Crystal record: Ta3W4 (R3)

The starting structure is that of W (Im-3m), with 3/7 of the W replaced by Ta in one ordered arrangement.

Method
The DFT code relaxed the cell in PBE, with the DFT code's soft PAW datasets, plane waves to 420 eV, Gaussian smearing of 0.1 eV. A copy was also relaxed with the machine-learned potential PET-MAD-S 1.6.

Computing times, on virtual CPUs of a shared Intel Xeon (Granite Rapids) server
Method | k-points | One run
PBE | 13×13×13 | 2.7 min on 4 CPUs
r2SCAN | 13×13×13 | 2.8 min on 2 CPUs
PET-MAD-S 1.6 | n/a | under 1 s on 1 CPU
One run is the wall time to compute the 7-atom cell from scratch, at fixed geometry with those k-points, plus any analysis of its bands, orbitals and charges, which differs between methods.

The density of states is a broadened average over interpolated bands, and can be 20% or more from the value at the Fermi level itself. The k-mesh alone can make changes of about 3% in the density of states, so its trend here is hardly resolved.

Structure
The crystal is trigonal (R3). Its primitive cell in extended XYZ format, in Å:
7
Lattice="0 0 2.8147 3.4816 -6.0304 0.9382 3.4816 6.0304 0.9382" pbc="T T T"
Ta 2.47 0.834 1.073
Ta 5.006 1.722 2.949
Ta 2.969 3.474 2.011
W 4.475 -0.877 2.003
W 0 0 2.031
W 3.966 -3.437 3.88
W 2.004 -1.716 2.941

Properties
Method | Formation energy (eV/atom) | Volume per atom (Å³) | Bulk modulus (GPa) | Density of states at E_F (states/eV per atom)
PBE | −0.063 | 16.88 | n/a | 0.65
PET-MAD-S 1.6 | −0.059 | 16.73 | 193 | n/a

It has no band gap in PBE, and the states at the Fermi level are mainly Ta d and W d. The force field EAM disagrees on the bulk modulus, giving 255 GPa.

Stability
At 0 K, PET-MAD-S 1.6 finds no imaginary vibration in a supercell of 28 atoms.